Relaxed structures: Y2GeSiO7

Biaxial strain was applied to Y2GeSiO7 in the (001) plane. Positive strain is tensile. Indices refer to the conventional cell of the ordered crystal (Pm). The atoms and the rest of the lattice relaxed, so that the only stress is the imposed one.

Y2GeSiO7 (Pm), -2% biaxial strain in the (001) plane, relaxed in PBE (Quantum ESPRESSO):
{"group": "Pm", "cell": {"a": 5.105, "b": 7.994, "c": 7.593, "beta": 108.92}, "sites": [["Ge", "1a", 0.9243, 0, 0.5747], ["Ge", "1b", 0.0718, 0.5, 0.8805], ["O", "1a", 0.2532, 0, 0.1847], ["O", "1a", 0.2805, 0, 0.6875], ["O", "1a", 0.825, 0, 0.3204], ["O", "1b", 0.1609, 0.5, 0.6643], ["O", "1b", 0.7162, 0.5, 0.8226], ["O", "1b", 0.75, 0.5, 0.3171], ["O", "2c", 0.2379, 0.3279, 0.4061], ["O", "2c", 0.2592, 0.3207, 0.9732], ["O", "2c", 0.7537, 0.1676, 0.0256], ["O", "2c", 0.7599, 0.1881, 0.5901], ["Si", "1a", 0.9179, 0, 0.1232], ["Si", "1b", 0.0816, 0.5, 0.4297], ["Y", "2c", 0.4745, 0.2588, 0.7497], ["Y", "2c", 0.5241, 0.2417, 0.253]]}

Y2GeSiO7 (Pm), -1% biaxial strain in the (001) plane, relaxed in PBE (Quantum ESPRESSO):
{"group": "Pm", "cell": {"a": 5.157, "b": 8.076, "c": 7.575, "beta": 109.79}, "sites": [["Ge", "1a", 0.9239, 0, 0.5787], ["Ge", "1b", 0.073, 0.5, 0.8773], ["O", "1a", 0.2503, 0, 0.1869], ["O", "1a", 0.28, 0, 0.6902], ["O", "1a", 0.8236, 0, 0.3223], ["O", "1b", 0.1633, 0.5, 0.6627], ["O", "1b", 0.7189, 0.5, 0.8197], ["O", "1b", 0.751, 0.5, 0.3149], ["O", "2c", 0.2394, 0.3298, 0.4042], ["O", "2c", 0.26, 0.3219, 0.9714], ["O", "2c", 0.7524, 0.1665, 0.0272], ["O", "2c", 0.7581, 0.186, 0.5917], ["Si", "1a", 0.9164, 0, 0.126], ["Si", "1b", 0.0826, 0.5, 0.4264], ["Y", "2c", 0.4757, 0.2593, 0.7495], ["Y", "2c", 0.5229, 0.2411, 0.2535]]}

Y2GeSiO7 (Pm), +1% biaxial strain in the (001) plane, relaxed in PBE (Quantum ESPRESSO):
{"group": "Pm", "cell": {"a": 5.261, "b": 8.239, "c": 7.464, "beta": 109.69}, "sites": [["Ge", "1a", 0.3376, 0, 0.4146], ["Ge", "1b", 0.2042, 0.5, 0.1283], ["O", "1a", 0.0526, 0, 0.809], ["O", "1a", 0.4941, 0, 0.6748], ["O", "1a", 0.5836, 0, 0.3057], ["O", "1b", 0.4428, 0.5, 0.6886], ["O", "1b", 0.5095, 0.5, 0.3398], ["O", "1b", 0.9105, 0.5, 0.1854], ["O", "2c", 0.1594, 0.1817, 0.4054], ["O", "2c", 0.2938, 0.3241, 0.0318], ["O", "2c", 0.7198, 0.1643, 0.9702], ["O", "2c", 0.8418, 0.3334, 0.599], ["Si", "1a", 0.7821, 0, 0.8693], ["Si", "1b", 0.6642, 0.5, 0.5793], ["Y", "2c", 0.2655, 0.2399, 0.7457], ["Y", "2c", 0.7292, 0.2602, 0.2505]]}

Y2GeSiO7 (Pm), +2% biaxial strain in the (001) plane, relaxed in PBE (Quantum ESPRESSO):
{"group": "Pm", "cell": {"a": 5.314, "b": 8.321, "c": 7.41, "beta": 109.62}, "sites": [["Ge", "1a", 0.3341, 0, 0.4117], ["Ge", "1b", 0.2083, 0.5, 0.1306], ["O", "1a", 0.047, 0, 0.8073], ["O", "1a", 0.4903, 0, 0.6738], ["O", "1a", 0.5802, 0, 0.3042], ["O", "1b", 0.4464, 0.5, 0.6899], ["O", "1b", 0.5141, 0.5, 0.3405], ["O", "1b", 0.9162, 0.5, 0.1874], ["O", "2c", 0.1559, 0.1796, 0.4042], ["O", "2c", 0.2963, 0.3251, 0.0331], ["O", "2c", 0.7172, 0.1632, 0.9692], ["O", "2c", 0.8451, 0.3352, 0.6003], ["Si", "1a", 0.778, 0, 0.8674], ["Si", "1b", 0.6679, 0.5, 0.5817], ["Y", "2c", 0.2632, 0.2391, 0.7454], ["Y", "2c", 0.731, 0.2608, 0.2506]]}

Y2GeSiO7 (Pm), +2% biaxial strain in the (001) plane, other dimensions held, relaxed in PBE (Quantum ESPRESSO):
{"group": "Pm", "cell": {"a": 5.313, "b": 8.321, "c": 7.539, "beta": 110.18}, "sites": [["Ge", "1a", 0.3377, 0, 0.4171], ["Ge", "1b", 0.2072, 0.5, 0.1278], ["O", "1a", 0.0469, 0, 0.8101], ["O", "1a", 0.4906, 0, 0.6768], ["O", "1a", 0.5801, 0, 0.3084], ["O", "1b", 0.4458, 0.5, 0.6848], ["O", "1b", 0.5136, 0.5, 0.3379], ["O", "1b", 0.9165, 0.5, 0.1855], ["O", "2c", 0.1568, 0.1792, 0.4075], ["O", "2c", 0.296, 0.3261, 0.0306], ["O", "2c", 0.718, 0.1627, 0.9713], ["O", "2c", 0.844, 0.3353, 0.5975], ["Si", "1a", 0.7792, 0, 0.8703], ["Si", "1b", 0.6653, 0.5, 0.5772], ["Y", "2c", 0.2618, 0.2397, 0.7457], ["Y", "2c", 0.7319, 0.2602, 0.2495]]}
